HfZr2MoC4 (Cm)

The starting structure is that of HfNbC2 (R-3m), with Nb replaced by equal parts of Zr and Mo and half of the Hf replaced by Zr in one ordered arrangement.

PBE: plane-wave DFT (Quantum ESPRESSO), gave the structure
PET-OMAD-S: machine-learned potential, relaxed for itself

Computing times, on virtual CPUs of a shared server
Method | k-points | One run
PBE (Quantum ESPRESSO) | 11×11×7 | 4.6 min on 8 CPUs
PET-OMAD-S | n/a | under 1 s on 1 CPU
One run is the wall time to compute the 8-atom cell from scratch, at fixed geometry with those k-points, plus any analysis of its bands, orbitals and charges, which differs between methods.

The density of states is a broadened average over interpolated bands, and can be 20% or more from the value at the Fermi level itself. The formation energy's elemental references include diamond-cubic C.

The crystal is monoclinic, Cm (No. 8), with a = 10.789 Å, b = 3.248 Å, c = 5.620 Å, β = 100.0°. Its sites are C 2a (0.3697, 0, 0.134), 2a (0.1291, 0, 0.370), 2a (0.8734, 0, 0.614), 2a (0.6274, 0, 0.883); Zr 2a (0.9976, 0, 0.002), 2a (0.2504, 0, 0.749); Mo 2a (0.7499, 0, 0.249); Hf 2a (0.5025, 0, 0.499).

At 0 K, PET-OMAD-S finds no imaginary vibration in a supercell of 64 atoms.

Method | Formation energy (eV/atom) | Volume per atom (Å³) | Bulk modulus (GPa) | Density of states at E_F (states/eV per atom)
PBE | −0.703 | 12.12 | n/a | 0.36
PET-OMAD-S | −0.739 | 11.82 | 242 | n/a

It has no band gap in PBE.